Crystal record: RbLi2LaCl6 (R-3)

This crystal was built from RbLi2BiCl6 (R-3) by replacing Bi by La.

PBEsol: plane-wave DFT (VASP), gave the structure
HSE06: hybrid DFT (VASP), at the PBEsol geometry
SevenNet-l3i5: machine-learned potential, relaxed for itself

Computing times, on virtual CPUs of a shared Intel Xeon server
Method | k-points | One run
PBEsol (VASP) | 5×5×5 | 5.6 min on 1 CPU
r2SCAN (VASP) | 5×5×5 | 6.3 min on 2 CPUs
DD-RSH-CAM (VASP) | 3×3×3 | 3.2 min on 12 CPUs
HSE06 (VASP) | 3×3×3 | 3.5 min on 12 CPUs
SevenNet-l3i5 | n/a | under 1 s on 1 CPU
One run is the wall time to compute the 10-atom cell from scratch, at fixed geometry with those k-points, plus any analysis of its bands, orbitals and charges, which differs between methods. One run of DD-RSH-CAM (VASP) leaves out the run for its permittivity. Semilocal runs correct the energies, forces and stresses of HSE06 (VASP) for a coarse k-mesh, and a single run's time leaves them out.

The HSE06 k-mesh is coarse, which can put its gap about 0.05 eV off.

The crystal is trigonal (R-3). Its primitive cell in POSCAR format:
RbLi2LaCl6
1.0
-3.3325 5.7721 0
3.3325 5.7721 0
3.3325 -1.924 -7.7987
Li Cl Rb La
2 6 1 1
Direct
0.3421 0.829 0.5131
0.6579 0.171 0.4869
0.5224 0.9144 0.3155
0.4776 0.0856 0.6845
0.8788 0.2069 0.3155
0.1212 0.7931 0.6845
0.2299 0.5632 0.3155
0.7701 0.4368 0.6845
0 0 0
0 0.5 0.5

Rb has 6 Cl at 3.27 Å; Li has 6 Cl at 2.55 to 2.64 Å; La has 6 Cl at 2.76 Å.

At 0 K, PBEsol finds no imaginary vibration at the zone centre.

Band gap (eV): PBEsol gives 4.94, HSE06 gives 6.77
Formation energy (eV/atom): PBEsol gives −2.108, SevenNet-l3i5 gives −2.114
Volume per atom (Å³): PBEsol gives 30.00, SevenNet-l3i5 gives 31.82
Bulk modulus (GPa): PBEsol gives 15, SevenNet-l3i5 gives 13
Harmonic-mean electron mass (m_e): HSE06 gives 1.931
Shear modulus (GPa): PBEsol gives 7, SevenNet-l3i5 gives 6

In PBEsol the gap is nearly direct; the valence edge is mainly Cl p; the conduction edge is mainly La f. The hybrid DD-RSH-CAM in the program VASP disagrees on the band gap, giving 8.97 eV. mBEEF in the program VASP has no result, as its relaxation didn't settle in 14 steps.